Computed properties of HfAu4Al3 (P4/mmm)

This crystal was modelled from HfIr4Al3 (P4/mmm) by replacing Ir by Au.

How was it computed?
Our DFT code relaxed the cell in PBEsol, with our DFT code's soft PAW datasets, plane waves to 420 eV, Gaussian smearing of 0.1 eV. A copy was also relaxed with the machine-learned potential PET-OMat-S, MS-B86bl (VASP) and LDA (Quantum ESPRESSO).

Computing times, on virtual CPUs of a shared AMD EPYC server
Method | k-points | One run
PBEsol (our DFT code) | 9×9×5 | 32 s on 1 CPU
LDA (Quantum ESPRESSO) | 9×9×5 | not given
r2SCAN (our DFT code) | 9×9×5 | 45 s on 1 CPU
MS-B86bl (VASP) | 9×9×5 | not given
HSE06 (our DFT code) | 7×7×4 | 57 s on 4 CPUs
HISS (our DFT code) | 7×7×4 | 62 s on 4 CPUs
PET-OMat-S | n/a | under 1 s on 1 CPU
One run is the wall time to compute the 8-atom cell from scratch, at fixed geometry with those k-points, plus any analysis of its bands, orbitals and charges, which differs between methods.

A machine-learned potential finds that this structure, once disturbed, distorts and gains at least 5 meV per atom. MS-B86bl is a meta-GGA “made simple”, meant for molecules on metals. The density of states is a broadened average over interpolated bands, and can be 20% or more from the value at the Fermi level itself.

Where are the atoms?
The crystal is tetragonal, P4/mmm (No. 123), with a = 4.385 Å, c = 6.944 Å. Its sites are Al 1b (0, 0, 1/2), 1c (1/2, 1/2, 0), 1d (1/2, 1/2, 1/2); Hf 1a (0, 0, 0); Au 4i (0, 1/2, 0.265).

What does the calculation predict?
Property | PBEsol | PET-OMat-S | MS-B86bl | LDA
Formation energy (eV/atom) | −0.430 | −0.404 | −0.522 | −0.453
Volume per atom (Å³) | 16.69 | 17.30 | 16.76 | 16.26
Bulk modulus (GPa) | 145 | 122 | n/a | n/a
Density of states at E_F (states/eV per atom) | 0.25 | n/a | 0.25 | 0.24
Shear modulus (GPa) | 30 | 21 | n/a | n/a
Debye temperature from elasticity (K) | 201 | 170 | n/a | n/a
Highest phonon at Γ (cm⁻¹) | 266 | 240 | n/a | n/a

It has no band gap in PBEsol. It has none in HSE06 or HISS either.

What is known of its stability?
At 0 K, PBEsol finds no imaginary vibration at the zone centre, though PET-OMat-S finds a vibration that is very soft or unstable.